Crystal record: Hg2Mg5S4Se3 (R3m)

This crystal was built from Hg2Zn5S4Se3 (R3m; itself made from ZnS by substitution) by replacing Zn by Mg.

Method
VASP relaxed the cell in HSE06, with PBE PAW potentials (Mg, S, Se, Hg), a 450 eV cutoff, Gaussian smearing of 0.02 eV, 25% exact exchange screened at 0.2 1/Å, and energies, forces and stresses corrected to twice the k-points along each axis by r2SCAN's change. A copy was also relaxed with r2SCAN (VASP) and the machine-learned potential PET-OMAD-S.

Computing times, on virtual CPUs of a shared Intel Xeon server
Method | k-points | One run
HSE06 (VASP) | 3×3×3 | 4.3 min on 12 CPUs
r2SCAN (VASP) | 7×7×7 | 5.5 min on 8 CPUs
PET-OMAD-S | n/a | under 1 s on 1 CPU
One run is the wall time to compute the 14-atom cell from scratch, at fixed geometry with those k-points, plus any analysis of its bands, orbitals and charges, which differs between methods. Semilocal runs correct the energies, forces and stresses of HSE06 (VASP) for a coarse k-mesh, and a single run's time leaves them out.

Spin-orbit coupling is left out of the properties listed below, though the crystal holds Hg. The formation energy's elemental references include the S8 molecule. The HSE06 k-mesh is coarse, which can put its gap about 0.1 eV off.

Structure
data_Hg2Mg5S4Se3
_symmetry_space_group_name_H-M 'R3m'
_symmetry_Int_Tables_number 160
_cell_length_a 4.147
_cell_length_b 4.147
_cell_length_c 70.816
_cell_angle_alpha 90
_cell_angle_beta 90
_cell_angle_gamma 120
loop_
_atom_site_label
_atom_site_fract_x
_atom_site_fract_y
_atom_site_fract_z
S1 0 0 0.0361
S2 0 0 0.4631
S3 0 0 0.9427
S4 0 0 0.325
Mg1 0 0 0.0014
Mg2 0 0 0.7129
Mg3 0 0 0.4285
Mg4 0 0 0.8063
Mg5 0 0 0.5217
Se1 0 0 0.7493
Se2 0 0 0.8427
Se3 0 0 0.5582
Hg1 0 0 0.9067
Hg2 0 0 0.2887

Properties
Property | HSE06 | r2SCAN | PET-OMAD-S
Band gap (eV) | 1.24 | 0.66 | n/a
Formation energy (eV/atom) | −1.121 | −1.167 | −0.993
Volume per atom (Å³) | 25.11 | 25.09 | 24.82
Bulk modulus (GPa) | n/a | n/a | 51

In HSE06 the gap is direct; the valence edge is mainly Se p. PBEsol in the program VASP disagrees on the band gap, giving 0.33 eV.

Stability
At 0 K, PET-OMAD-S finds no imaginary vibration in a supercell of 56 atoms.